Relaxed structures: HfC

The outermost plane of Hf on both faces of a (001) film of HfC was replaced by Zr, Nb or Ta. The film has 8 atoms in its cell. They relaxed, at the in-plane lattice that an earlier step gave it.

A (001) film of HfC, about 9 Å thick, relaxed in PBE (VASP):
8
Lattice="3.286 0 0 0 3.286 0 0 0 19.9783" pbc="T T F"
C 0 0 6.501
Hf 1.643 1.643 6.593
Hf 0 0 8.847
C 1.643 1.643 8.822
Hf 1.643 1.643 11.131
C 0 0 11.156
Hf 0 0 13.385
C 1.643 1.643 13.478

A (001) film of HfC, about 9 Å thick, with Zr for the outermost Hf, relaxed in PBE (VASP):
8
Lattice="3.286 0 0 0 3.286 0 0 0 19.9809" pbc="T T F"
C 0 0 6.499
Zr 1.643 1.643 6.567
Hf 0 0 8.845
C 1.643 1.643 8.827
Hf 1.643 1.643 11.136
C 0 0 11.154
Zr 0 0 13.414
C 1.643 1.643 13.482

A (001) film of HfC, about 9 Å thick, with Nb for the outermost Hf, relaxed in PBE (VASP):
8
Lattice="3.286 0 0 0 3.286 0 0 0 19.9809" pbc="T T F"
C 0 0 6.561
Nb 1.643 1.643 6.722
C 1.643 1.643 8.777
Hf 0 0 8.879
Hf 1.643 1.643 11.102
C 0 0 11.203
Nb 0 0 13.259
C 1.643 1.643 13.42

A (001) film of HfC, about 9 Å thick, with Ta for the outermost Hf, relaxed in PBE (VASP):
8
Lattice="3.286 0 0 0 3.286 0 0 0 19.9809" pbc="T T F"
C 0 0 6.548
Ta 1.643 1.643 6.721
C 1.643 1.643 8.772
Hf 0 0 8.886
Hf 1.643 1.643 11.094
C 0 0 11.209
Ta 0 0 13.26
C 1.643 1.643 13.433
